Orthorhombic As2Al2N3P from first principles

As2Al2N3P was built from Ga2Al2N3P (Pmm2; itself made from GaAlN2 by substitution) by replacing Ga by As.

Method
The geometry is from r2SCAN (our DFT code, 500 eV cutoff) under symmetry constraints. Values from PBEsol (our DFT code) and the machine-learned potential PET-OMAD-S follow a separate relaxation.

Computing times, on virtual CPUs of a shared AMD EPYC server
Method | k-points | One run
r2SCAN (our DFT code) | 12×6×8 | 89 s on 1 CPU
r2SCAN (VASP) | 12×6×8 | not given
PBEsol (our DFT code) | 12×6×8 | 66 s on 1 CPU
MGGAC (VASP) | 12×6×8 | not given
r2SCAN+rVV10 (VASP) | 12×6×8 | not given
HSE06 (our DFT code) | 11×6×8 | 82 s on 6 CPUs
PET-OMAD-S | n/a | under 1 s on 1 CPU
One run is the wall time to compute the 8-atom cell from scratch, at fixed geometry with those k-points, plus any analysis of its bands, orbitals and charges, which differs between methods.

A machine-learned potential finds that this structure, once disturbed, distorts and gains at least 168 meV per atom. The formation energy's elemental references include orthorhombic P. The density of states is a broadened average over interpolated bands, and can be 20% or more from the value at the Fermi level itself.

Structure
{"space_group": "Pmm2 (No. 25)", "abc_angstrom": [3.458, 6.598, 4.989], "angles": [90, 90, 90], "sites": [["N", "2h", 0.5, 0.2538, 0.7293], ["N", "1a", 0, 0, 0.3603], ["Al", "1c", 0.5, 0, 0.5097], ["Al", "1d", 0.5, 0.5, 0.5403], ["P", "1b", 0, 0.5, 0.2255], ["As", "2g", 0, 0.208, 0.9529]]}

Properties
Property | Method and value
Formation energy (eV/atom) | r2SCAN gives −0.061, PBEsol gives −0.075, PET-OMAD-S gives −0.082
Volume per atom (Å³) | r2SCAN gives 14.23, PBEsol gives 14.09, PET-OMAD-S gives 14.10
Density of states at E_F (states/eV per atom) | r2SCAN gives 0.04, PBEsol gives 0.06
Highest phonon at Γ (cm⁻¹) | PBEsol gives 672, PET-OMAD-S gives 670

It has no band gap in r2SCAN, and the states at the Fermi level are mainly As p and N p. It has none in HSE06 either. In VASP, r2SCAN gives a formation energy of −0.101 eV/atom.

Stability
At 0 K, PBEsol finds it unstable against strain.